Relaxed structures: TiTaO4

One point defect at a time was put into TiTaO4: Ti vacancy; Ti-on-Ta antisite. The perfect cell has 24 atoms. Its lattice was held, and the atoms relaxed.

A neutral Ti vacancy in TiTaO4 (Cmmm), 24-atom cell, relaxed in PBEsol (VASP):
{"group": "Immm", "cell": {"a": 6.619, "b": 6.748, "c": 11.934}, "sites": [["O", "4g", 0, 0.1896, 0], ["O", "4h", 0, 0.1949, 0.5], ["O", "8l", 0, 0.1989, 0.2484], ["O", "8m", 0.1946, 0.5, 0.3793], ["O", "8m", 0.2097, 0.5, 0.1425], ["Ta", "4i", 0, 0, 0.1197], ["Ta", "4i", 0, 0, 0.373], ["Ti", "2b", 0, 0.5, 0.5], ["Ti", "4j", 0, 0.5, 0.238]]}

A neutral Ti-on-Ta antisite in TiTaO4 (Cmmm), 24-atom cell, spin-polarized, relaxed in PBEsol (VASP):
{"group": "Immm", "cell": {"a": 6.619, "b": 6.748, "c": 11.934}, "sites": [["O", "4e", 0.1967, 0.5, 0.5], ["O", "4f", 0.1973, 0.5, 0], ["O", "8l", 0, 0.1969, 0.3749], ["O", "8l", 0, 0.2013, 0.1252], ["O", "8m", 0.1973, 0.5, 0.2496], ["Ta", "2c", 0, 0, 0.5], ["Ta", "4i", 0, 0, 0.2424], ["Ti", "2a", 0, 0, 0], ["Ti", "4j", 0, 0.5, 0.1256], ["Ti", "4j", 0, 0.5, 0.3787]]}
